Computed properties of La2FeNiGa4 (Amm2)

The starting structure is that of LaNiGa2 (Cmmm), with half of the Ni replaced by Fe in one ordered arrangement.

PBE: plane-wave DFT (VASP), gave the structure
PET-OMat-S: machine-learned potential, relaxed for itself

Computing times, on virtual CPUs of a shared server
Method | k-points | One run
PBE (VASP) | 8×8×8 | 5.7 min on 16 CPUs
PET-OMat-S | n/a | under 1 s on 1 CPU
One run is the wall time to compute the 8-atom cell from scratch, at fixed geometry with those k-points, plus any analysis of its bands, orbitals and charges, which differs between methods.

The density of states is a broadened average over interpolated bands, and can be 20% or more from the value at the Fermi level itself. The spins were started parallel, and another order may lie lower.

The crystal is orthorhombic (Amm2). Its primitive cell in fractional coordinates:
a, b, c = 4.28, 4.278, 9.135 Å; α, β, γ = 90°, 103.55°, 90°
Fe 0.4292 0.5 0.8583
Ni 0.5709 0.5 0.1417
Ga 0.5003 0 0.0006
Ga 0.0003 0.5 0.0005
Ga 0.7079 0.5 0.4158
Ga 0.2904 0.5 0.5807
La 0.8595 0 0.719
La 0.1417 0 0.2834

At 0 K, PET-OMat-S finds no imaginary vibration in a supercell of 32 atoms.

Property | PBE | PET-OMat-S
Formation energy (eV/atom) | −0.529 | −0.511
Spin moment per atom (μB) | 0.25 | n/a
Volume per atom (Å³) | 20.33 | 20.29
Bulk modulus (GPa) | n/a | 74
Density of states at E_F (states/eV per atom) | 0.73 | n/a

It has no band gap in PBE.